Relaxed structures: AuBiTe2

In AuBiTe2, every Te atom was replaced by S or Se. Each began in the structure of AuBiTe2, and the atoms and the lattice relaxed within its symmetry.

AuBiTe2 (P3m1), unstable to distortion according to a learned potential, relaxed in rev-vdW-DF2 (CP2K):
{"group": "P3m1", "cell": {"a": 4.684, "c": 7.88}, "sites": [["Au", "1a", 0, 0, 0.4552], ["Bi", "1c", "2/3", "1/3", 0.0315], ["Te", "1a", 0, 0, 0.8316], ["Te", "1c", "2/3", "1/3", 0.4218]]}

AuBiS2 (P3m1), unstable to distortion according to a learned potential, relaxed in PBE (GPAW):
{"group": "P3m1", "cell": {"a": 4.295, "c": 7.046}, "sites": [["Au", "1a", 0, 0, 0.434], ["Bi", "1c", "2/3", "1/3", 0.0318], ["S", "1a", 0, 0, 0.8561], ["S", "1c", "2/3", "1/3", 0.418]]}

AuBiS2 (P3m1), unstable to distortion according to a learned potential, relaxed in rev-vdW-DF2 (CP2K):
{"group": "P3m1", "cell": {"a": 4.213, "c": 7.034}, "sites": [["Au", "1a", 0, 0, 0.4247], ["Bi", "1c", "2/3", "1/3", 0.0376], ["S", "1a", 0, 0, 0.8424], ["S", "1c", "2/3", "1/3", 0.4353]]}

AuBiSe2 (P3m1), unstable to distortion according to a learned potential, relaxed in PBE (GPAW):
{"group": "P3m1", "cell": {"a": 4.485, "c": 7.282}, "sites": [["Au", "1a", 0, 0, 0.439], ["Bi", "1c", "2/3", "1/3", 0.0303], ["Se", "1a", 0, 0, 0.8503], ["Se", "1c", "2/3", "1/3", 0.4204]]}

AuBiSe2 (P3m1), unstable to distortion according to a learned potential, relaxed in rev-vdW-DF2 (CP2K):
{"group": "P3m1", "cell": {"a": 4.36, "c": 7.271}, "sites": [["Au", "1a", 0, 0, 0.3887], ["Bi", "1c", "2/3", "1/3", 0.0501], ["Se", "1a", 0, 0, 0.8465], ["Se", "1c", "2/3", "1/3", 0.4547]]}
